Relaxed structures: GaAs

In GaAs, one Ga atom in 16 was replaced by P, Cu or Sb. All runs used one cell of 32 atoms, in which the atoms and the lattice relaxed.

GaAs (F-43m), relaxed in r2SCAN+D3(BJ)-ATM:
{"group": "F-43m", "cell": {"a": 5.645}, "sites": [["As", "4d", 0.25, 0.25, 0.75], ["Ga", "4a", 0, 0, 0]]}

P substituting for Ga in GaAs (F-43m), 1 in 16, relaxed in r2SCAN:
{"group": "I-43m", "cell": {"a": 11.37}, "sites": [["As", "8c", 0.1283, 0.1283, 0.1283], ["As", "24g", 0.1247, 0.1247, 0.6249], ["Ga", "6b", 0, 0, 0.5], ["Ga", "24g", 0.0007, 0.2509, 0.7491], ["P", "2a", 0, 0, 0]]}

P substituting for Ga in GaAs (F-43m), 1 in 16, relaxed in PBEsol:
{"group": "I-43m", "cell": {"a": 11.351}, "sites": [["As", "8c", 0.1273, 0.1273, 0.1273], ["As", "24g", 0.1247, 0.375, 0.375], ["Ga", "6b", 0, 0, 0.5], ["Ga", "24g", 0.0011, 0.2507, 0.7493], ["P", "2a", 0, 0, 0]]}

P substituting for Ga in GaAs (F-43m), 1 in 16, relaxed in r2SCAN+D3(BJ)-ATM:
{"group": "I-43m", "cell": {"a": 11.326}, "sites": [["As", "8c", 0.1283, 0.1283, 0.1283], ["As", "24g", 0.1247, 0.1247, 0.6249], ["Ga", "6b", 0, 0, 0.5], ["Ga", "24g", 0.0007, 0.2509, 0.7491], ["P", "2a", 0, 0, 0]]}

Cu substituting for Ga in GaAs (F-43m), 1 in 16, spin-polarized, relaxed in r2SCAN:
{"group": "I-43m", "cell": {"a": 11.302}, "sites": [["As", "8c", 0.1207, 0.1207, 0.1207], ["As", "24g", 0.1249, 0.1249, 0.6259], ["Cu", "2a", 0, 0, 0], ["Ga", "6b", 0, 0, 0.5], ["Ga", "24g", 0.0019, 0.2484, 0.2484]]}

Cu substituting for Ga in GaAs (F-43m), 1 in 16, spin-polarized, relaxed in PBEsol:
{"group": "I-43m", "cell": {"a": 11.281}, "sites": [["As", "8c", 0.1197, 0.1197, 0.1197], ["As", "24g", 0.1249, 0.1249, 0.6262], ["Cu", "2a", 0, 0, 0], ["Ga", "6b", 0, 0, 0.5], ["Ga", "24g", 0.0026, 0.2482, 0.2482]]}

Cu substituting for Ga in GaAs (F-43m), 1 in 16, spin-polarized, relaxed in r2SCAN+D3(BJ)-ATM:
{"group": "I-43m", "cell": {"a": 11.258}, "sites": [["As", "8c", 0.1207, 0.1207, 0.1207], ["As", "24g", 0.1249, 0.1249, 0.6259], ["Cu", "2a", 0, 0, 0], ["Ga", "6b", 0, 0, 0.5], ["Ga", "24g", 0.0019, 0.2484, 0.2484]]}

Sb substituting for Ga in GaAs (F-43m), 1 in 16, relaxed in r2SCAN:
{"group": "I-43m", "cell": {"a": 11.45}, "sites": [["As", "8c", 0.1388, 0.1388, 0.1388], ["As", "24g", 0.1232, 0.1232, 0.6252], ["Ga", "6b", 0, 0, 0.5], ["Ga", "24g", 0.0004, 0.2538, 0.7462], ["Sb", "2a", 0, 0, 0]]}

Sb substituting for Ga in GaAs (F-43m), 1 in 16, relaxed in PBEsol:
{"group": "I-43m", "cell": {"a": 11.43}, "sites": [["As", "8c", 0.1384, 0.1384, 0.1384], ["As", "24g", 0.1235, 0.1235, 0.625], ["Ga", "6b", 0, 0, 0.5], ["Ga", "24g", 0.0009, 0.2537, 0.7463], ["Sb", "2a", 0, 0, 0]]}

Sb substituting for Ga in GaAs (F-43m), 1 in 16, relaxed in r2SCAN+D3(BJ)-ATM:
{"group": "I-43m", "cell": {"a": 11.404}, "sites": [["As", "8c", 0.139, 0.139, 0.139], ["As", "24g", 0.1232, 0.1232, 0.6252], ["Ga", "6b", 0, 0, 0.5], ["Ga", "24g", 0.0004, 0.2538, 0.7462], ["Sb", "2a", 0, 0, 0]]}
